Ga6AsP3Sb2 (P1)

Ga6AsP3Sb2 was derived from Ga3As2Sb (Imm2; itself made from GaAs by substitution) by replacing 75% of the As by P in an ordered pattern.

Method
PBEsol: plane-wave DFT (VASP), gave the structure
HSE06@PBE: hybrid DFT (GPAW), at the PBEsol geometry
PET-OMat-S: machine-learned potential, relaxed for itself

Computing times, on virtual CPUs of a shared server
Method | k-points | One run
PBEsol (VASP) | 4×4×4 | not given
r2SCAN+D3(BJ) (GPAW) | 4×4×4 | 22 min on 8 CPUs
HSE06@PBE (GPAW) | 3×2×3 | 4.1 min on 2 CPUs
PET-OMat-S | n/a | under 1 s on 1 CPU
One run is the wall time to compute the 12-atom cell from scratch, at fixed geometry with those k-points, plus any analysis of its bands, orbitals and charges, which differs between methods.

The formation energy's elemental references include orthorhombic P.

Structure
The crystal is triclinic (P1). Its primitive cell in extended XYZ format, in Å:
12
Lattice="-4.0238 -0.0006 -5.6919 -4.0242 0.0005 5.6922 -2.0118 6.0336 -2.8454" pbc="T T T"
Ga -6.038 2.119 -2.976
Ga -6.034 2.166 2.745
Ga -4.073 3.854 -5.758
Ga -3.974 3.869 -0.072
Ga -6.031 6.022 -8.333
Ga -4.028 0.07 0.179
P -4.025 2.059 1.429
P -4.023 2.02 -4.266
P -2.012 3.985 -1.424
As -6.036 4 -1.421
Sb -2.01 0.005 -1.432
Sb -8.05 6.031 -4.278

Stability
At 0 K, PET-OMat-S finds no imaginary vibration at the zone centre.

Properties
Property | Method and value
Band gap (eV) | PBEsol gives 0.50, HSE06@PBE gives 1.27
Formation energy (eV/atom) | PBEsol gives −0.259, PET-OMat-S gives −0.276
Volume per atom (Å³) | PBEsol gives 23.03, PET-OMat-S gives 24.12
Bulk modulus (GPa) | PET-OMat-S gives 59
Harmonic-mean electron mass (m_e) | PBEsol gives 0.054

In PBEsol the gap is direct in this ordered cell; the valence edge is mainly Sb p and Ga p; the conduction edge is mainly Ga s and P s.